Relaxed structures: BaCuZnAs2

In BaCuZnAs2, one Ba atom in 5 was replaced by Sr, Cs or Hf. All runs used one cell of 25 atoms, in which the atoms and the lattice relaxed.

Sr substituting for Ba in BaCuZnAs2 (I-4m2), 1 in 5, relaxed in PBE:
{"group": "I-4", "cell": {"a": 9.281, "c": 12.715}, "sites": [["As", "4e", 0, 0, 0.3644], ["As", "8g", 0.0976, 0.2976, 0.1354], ["As", "8g", 0.0978, 0.2975, 0.8647], ["Ba", "8g", 0.1015, 0.3004, 0.5001], ["Cu", "2d", 0, 0.5, 0.75], ["Cu", "8g", 0.1011, 0.7998, 0.2512], ["Sr", "2a", 0, 0, 0], ["Zn", "2c", 0, 0.5, 0.25], ["Zn", "8g", 0.1013, 0.7995, 0.7488]]}

Cs substituting for Ba in BaCuZnAs2 (I-4m2), 1 in 5, relaxed in PBE:
{"group": "I-4", "cell": {"a": 9.301, "c": 13.078}, "sites": [["As", "4e", 0, 0, 0.3618], ["As", "8g", 0.1033, 0.304, 0.1399], ["As", "8g", 0.104, 0.3043, 0.8592], ["Ba", "8g", 0.1044, 0.3025, 0.4999], ["Cs", "2a", 0, 0, 0], ["Cu", "2d", 0, 0.5, 0.75], ["Cu", "8g", 0.0977, 0.8004, 0.2494], ["Zn", "2c", 0, 0.5, 0.25], ["Zn", "8g", 0.0971, 0.8024, 0.7523]]}

Hf substituting for Ba in BaCuZnAs2 (I-4m2), 1 in 5, relaxed in PBE:
25
Lattice="6.1212 2.0099 -6.9113 2.0367 -6.0184 -6.9113 -2.0367 6.0184 -6.9113" pbc="T T T"
Zn 6.152 0.064 -17.174
Cu 4.097 1.985 -17.105
As 6.115 2.008 -15.552
Ba 3.882 0.058 -13.733
Ba 4.152 4.211 -13.721
As 6.099 -2.167 -11.863
As 2.047 -1.845 -11.863
As 1.891 2.032 -11.871
As 2.182 5.992 -11.871
As 6.115 2.008 -11.585
Zn 4.073 -2.006 -10.362
Cu 6.13 -0.298 -10.367
Zn 3.779 1.992 -10.422
Zn -0.043 1.942 -10.262
Cu 2.036 4.012 -10.296
Cu 2.013 0.021 -10.194
Hf 6.115 2.008 -8.836
As 4.131 3.927 -8.753
As -0.058 4.097 -8.753
As 3.98 -4.072 -8.745
As 4.166 0.059 -8.744
Ba 1.958 -2.205 -6.81
Ba 2.227 1.948 -6.822
Zn 2.33 0.014 -3.51
Cu -0.021 2.304 -3.456
